Computed properties of TaNiAl6 (C2)

TaNiAl6 was derived from TiNiAl6 (C2/m; itself made from TiAl3 by substitution) by rearranging the Ti and Ni atoms into a pattern of space group C2, then replacing Ti by Ta.

Method
We optimised the atoms and lattice with plane-wave r2SCAN in our DFT code, keeping the symmetry. For comparison we relaxed it with the hybrid HSE06 (our DFT code) and the machine-learned potential SevenNet-l3i5.

Computing times, on virtual CPUs of a shared AMD EPYC server
Method | k-points | One run
r2SCAN (our DFT code) | 5×5×5 | 2.4 min on 2 CPUs
r2SCAN (GPAW) | 5×5×5 | not given
TM (VASP) | 5×5×5 | not given
r2SCAN+rVV10 (our DFT code) | 5×5×5 | 5 min on 6 CPUs
HSE06 (our DFT code) | 5×5×5 | 2.1 min on 8 CPUs
SevenNet-l3i5 | n/a | under 1 s on 1 CPU
One run is the wall time to compute the 24-atom cell from scratch, at fixed geometry with those k-points, plus any analysis of its bands, orbitals and charges, which differs between methods.

The properties listed below are for a state with no moment on Ni. HSE06 tends to make a metal's bands too wide and its moments too large, so a GGA is often nearer to measurement. The density of states is a broadened average over interpolated bands, and can be 20% or more from the value at the Fermi level itself.

Structure
data_TaNiAl6
_symmetry_space_group_name_H-M 'C2'
_symmetry_Int_Tables_number 5
_cell_length_a 8.879
_cell_length_b 11.793
_cell_length_c 7.531
_cell_angle_alpha 90
_cell_angle_beta 115
_cell_angle_gamma 90
loop_
_atom_site_label
_atom_site_fract_x
_atom_site_fract_y
_atom_site_fract_z
Al1 0.4981 0.0025 0.2477
Al2 0.0002 0.1693 0.2476
Al3 0.0014 0.8257 0.2743
Al4 0.2436 0.4979 0.6208
Al5 0.2465 0.1686 0.6172
Al6 0.2283 0.3371 0.3617
Al7 0.2434 0.5039 0.1228
Al8 0.2471 0.1667 0.13
Al9 0.2663 0.834 0.1297
Ta1 0 0.9978 0.5
Ni1 0 0.6362 0.5
Ni2 0 0.3451 0.5
Ta2 0 0.989 0
Ta3 0 0.682 0
Ni3 0 0.3386 0

Properties
Property | Method and value
Formation energy (eV/atom) | r2SCAN gives −0.266, HSE06 gives −0.288, SevenNet-l3i5 gives −0.286
Volume per atom (Å³) | r2SCAN gives 14.89, HSE06 gives 15.03, SevenNet-l3i5 gives 15.24
Density of states within 0.4 eV of E_F (states/eV per atom) | r2SCAN gives 0.32, HSE06 gives 0.24

It has no band gap in r2SCAN. It has none in HSE06 either.